Crystal record: Mn5Ga6 (Immm)

The starting structure is a calculated one from the Alexandria database (agm005537878).

Method
The geometry is from r2SCAN (our DFT code, 500 eV cutoff) under symmetry constraints. Single-point runs followed with the hybrid HSE06 (our DFT code). Values from PBEsol (our DFT code) follow a separate relaxation.

Computing times, on virtual CPUs of a shared AMD EPYC server
Method | k-points | One run
r2SCAN (our DFT code) | 8×8×8 | 84 s on 4 CPUs
r2SCAN (GPAW) | 8×8×8 | not given
PBEsol (our DFT code) | 8×8×8 | 68 s on 2 CPUs
r2SCAN+rVV10 (our DFT code) | 8×8×8 | 83 s on 2 CPUs
HSE06 (our DFT code) | 8×8×8 | 1.9 min on 16 CPUs
PBEsol+DMFT (w2dynamics) | 8×8×8 | not given
One run is the wall time to compute the 11-atom cell from scratch, at fixed geometry with those k-points, plus any analysis of its bands, orbitals and charges, which differs between methods. DMFT's k-points and times are for primitive cells, which can have fewer atoms, and one run covers its bands and all the iterations of its loop.

r2SCAN tends to overstate a metal's moments. The formation energy's elemental references include antiferromagnetic fcc Mn. HSE06 tends to make a metal's bands too wide and its moments too large, so a GGA is often nearer to measurement. Bulk Mn5Ga6 was computed with parallel spins. At its relaxed geometry under PBEsol, the lower of two antiparallel starts ends within 15 meV per magnetic atom, so the true order is left open. That test may not hold for r2SCAN, which finds much larger moments.

Structure
data_Mn5Ga6
_symmetry_space_group_name_H-M 'Immm'
_symmetry_Int_Tables_number 71
_cell_length_a 4.156
_cell_length_b 6.283
_cell_length_c 12.279
_cell_angle_alpha 90
_cell_angle_beta 90
_cell_angle_gamma 90
loop_
_atom_site_label
_atom_site_fract_x
_atom_site_fract_y
_atom_site_fract_z
Mn1 0 0 0
Mn2 0 0 0.3159
Mn3 0.5 0 0.1582
Ga1 0 0.2134 0.5
Ga2 0 0.2698 0.1563

Properties
Property | Method and value
Formation energy (eV/atom) | r2SCAN gives −0.171, PBEsol gives −0.103
Spin moment per atom (μB) | r2SCAN gives 1.46, HSE06 gives 1.65, PBEsol gives 1.06
Volume per atom (Å³) | r2SCAN gives 14.57, PBEsol gives 13.32
Bulk modulus (GPa) | PBEsol gives 128

It has no band gap in r2SCAN, and the states at the Fermi level are mainly Mn d. It has none in HSE06 either. The machine-learned potential SevenNet-l3i5 disagrees on the bulk modulus, giving 91 GPa. Dynamical mean-field theory (PBEsol+DMFT in w2dynamics; U = 6 eV and J = 0.76 eV on Mn d) describes the paramagnet at 600 K. Such results depend on U and J. The paramagnet is a bad metal, in which d electrons of Mn scatter too strongly to form quasiparticles, so it has no mass enhancement. It has unscreened d moments of up to 3.0 μB.

Stability
At 0 K, PBEsol finds no imaginary vibration at the zone centre.